Crystal record: TiSiO4 (F222)

TiSiO4 was derived from GeSiO4 (F222; itself made from SiO2 by substitution) by replacing Ge by Sn, then replacing Sn by Ti.

Method
VASP relaxed the cell in PBE, with PBE PAW potentials (O, Si, Ti_sv), a 520 eV cutoff, Gaussian smearing of 0.02 eV. That geometry also served for the hybrid HSE06 (VASP). A copy was also relaxed with the machine-learned potential SevenNet-0+D3(BJ).

Computing times, on virtual CPUs of a shared server
Method | k-points | One run
PBE (VASP) | 6×6×6 | 3.4 min on 2 CPUs
r2SCAN (VASP) | 6×6×6 | 8.4 min on 2 CPUs
HSE06 (VASP) | 3×3×3 | 5.6 min on 8 CPUs
SevenNet-0+D3(BJ) | n/a | under 1 s on 1 CPU
One run is the wall time to compute the 12-atom cell from scratch, at fixed geometry with those k-points, plus any analysis of its bands, orbitals and charges, which differs between methods.

Structure
data_TiSiO4
_symmetry_space_group_name_H-M 'F222'
_symmetry_Int_Tables_number 22
_cell_length_a 5.009
_cell_length_b 10.226
_cell_length_c 15.891
_cell_angle_alpha 90
_cell_angle_beta 90
_cell_angle_gamma 90
loop_
_atom_site_label
_atom_site_fract_x
_atom_site_fract_y
_atom_site_fract_z
O1 0.1524 0.1278 0.6165
O2 0 0.2009 0
O3 0.25 0.0684 0.25
Si1 0.25 0.25 0.5581
Ti1 0 0 0.3203

Ti has 4 O at 1.82 Å; Si has 4 O at 1.63 Å.

Properties
Band gap (eV): PBE gives 3.66, HSE06 gives 5.34
Formation energy (eV/atom): PBE gives −2.910, SevenNet-0+D3(BJ) gives −2.907
Volume per atom (Å³): PBE gives 16.96, SevenNet-0+D3(BJ) gives 16.66
Bulk modulus (GPa): SevenNet-0+D3(BJ) gives 73
Shear modulus (GPa): SevenNet-0+D3(BJ) gives 14
Debye temperature from elasticity (K): SevenNet-0+D3(BJ) gives 325

In PBE the gap is direct; the valence edge is mainly O p; the conduction edge is mainly Ti d. Local-orbital PBEsol in the program CP2K disagrees on the Debye temperature from elasticity, giving 416 K.

Stability
At 0 K, local-orbital PBEsol in the program CP2K finds no imaginary vibration at the zone centre.